Relaxed structures: Pt5InP

In Pt5InP, every In atom was replaced by Al, Ga or Hg. Each began in the structure of Pt5InP, and the atoms and the lattice relaxed within its symmetry.

Pt5AlP (P4/mmm), relaxed in PBE (VASP):
{"group": "P4/mmm", "cell": {"a": 3.944, "c": 6.871}, "sites": [["Al", "1c", 0.5, 0.5, 0], ["P", "1b", 0, 0, 0.5], ["Pt", "1a", 0, 0, 0], ["Pt", "4i", 0, 0.5, 0.2872]]}

Pt5GaP (P4/mmm), relaxed in PBE (VASP):
{"group": "P4/mmm", "cell": {"a": 3.945, "c": 6.941}, "sites": [["Ga", "1c", 0.5, 0.5, 0], ["P", "1b", 0, 0, 0.5], ["Pt", "1a", 0, 0, 0], ["Pt", "4i", 0, 0.5, 0.2909]]}

Pt5HgP (P4/mmm), relaxed in PBE (VASP):
{"group": "P4/mmm", "cell": {"a": 3.97, "c": 7.241}, "sites": [["Hg", "1c", 0.5, 0.5, 0], ["P", "1b", 0, 0, 0.5], ["Pt", "1a", 0, 0, 0], ["Pt", "4i", 0, 0.5, 0.3029]]}

Pt5AlP (P4/mmm), held on the lattice of Pt5InP, relaxed in PBE (VASP):
{"group": "P4/mmm", "cell": {"a": 3.995, "c": 7.076}, "sites": [["Al", "1c", 0.5, 0.5, 0], ["P", "1b", 0, 0, 0.5], ["Pt", "1a", 0, 0, 0], ["Pt", "4i", 0, 0.5, 0.2875]]}
